Relaxed structures: GeS

Hydrostatic pressure was applied to GeS. The atoms and the lattice relaxed at each pressure.

GeS (Imma), unstable to distortion according to a learned potential, relaxed in r2SCAN+D3(BJ) (VASP):
{"group": "Imma", "cell": {"a": 3.421, "b": 4.128, "c": 14.706}, "sites": [["Ge", "4e", 0, 0.25, 0.0462], ["S", "4e", 0, 0.25, 0.356]]}

GeS (Imma), unstable to distortion according to a learned potential, relaxed in vdW-DF-cx (SIESTA):
{"group": "Imma", "cell": {"a": 3.468, "b": 4.221, "c": 14.949}, "sites": [["Ge", "4e", 0, 0.25, 0.0466], ["S", "4e", 0, 0.25, 0.3541]]}

GeS (Imma), at 1.5 GPa, relaxed in r2SCAN+D3(BJ) (VASP):
{"group": "Imma", "cell": {"a": 3.405, "b": 4.056, "c": 14.196}, "sites": [["Ge", "4e", 0, 0.25, 0.048], ["S", "4e", 0, 0.25, 0.3509]]}

GeS (Imma), at 1.5 GPa, relaxed in rev-vdW-DF2 (VASP):
{"group": "Imma", "cell": {"a": 3.434, "b": 4.097, "c": 14.159}, "sites": [["Ge", "4e", 0, 0.25, 0.451], ["S", "4e", 0, 0.25, 0.1518]]}

GeS (Imma), at 1.5 GPa, relaxed in vdW-DF-cx (SIESTA):
{"group": "Imma", "cell": {"a": 3.457, "b": 4.122, "c": 14.234}, "sites": [["Ge", "4e", 0, 0.25, 0.951], ["S", "4e", 0, 0.25, 0.6529]]}

GeS (started in Imma), at 3 GPa, relaxed in r2SCAN+D3(BJ) (VASP):
{"group": "C2/c", "cell": {"a": 5.242, "b": 13.889, "c": 3.392, "beta": 130.31}, "sites": [["Ge", "4e", 0, 0.2008, 0.25], ["S", "4e", 0, 0.0978, 0.75]]}

GeS (started in Imma), at 3 GPa, relaxed in rev-vdW-DF2 (VASP):
{"group": "C2/c", "cell": {"a": 5.28, "b": 13.855, "c": 3.419, "beta": 130.35}, "sites": [["Ge", "4e", 0, 0.1998, 0.25], ["S", "4e", 0, 0.0951, 0.75]]}

GeS (started in Imma), at 3 GPa, relaxed in vdW-DF-cx (SIESTA):
{"group": "C2/c", "cell": {"a": 5.31, "b": 13.897, "c": 3.44, "beta": 130.35}, "sites": [["Ge", "4e", 0, 0.1994, 0.75], ["S", "4e", 0, 0.0932, 0.25]]}

GeS (started in Imma), at 6 GPa, relaxed in r2SCAN+D3(BJ) (VASP):
{"group": "C2/c", "cell": {"a": 5.151, "b": 13.5, "c": 3.37, "beta": 130.83}, "sites": [["Ge", "4e", 0, 0.1991, 0.25], ["S", "4e", 0, 0.0936, 0.75]]}

GeS (started in Imma), at 6 GPa, relaxed in rev-vdW-DF2 (VASP):
{"group": "C2/c", "cell": {"a": 5.176, "b": 13.473, "c": 3.395, "beta": 130.97}, "sites": [["Ge", "4e", 0, 0.198, 0.25], ["S", "4e", 0, 0.0908, 0.75]]}

GeS (started in Imma), at 6 GPa, relaxed in vdW-DF-cx (SIESTA):
{"group": "C2/c", "cell": {"a": 5.194, "b": 13.477, "c": 3.417, "beta": 131.07}, "sites": [["Ge", "4e", 0, 0.1973, 0.25], ["S", "4e", 0, 0.0884, 0.75]]}
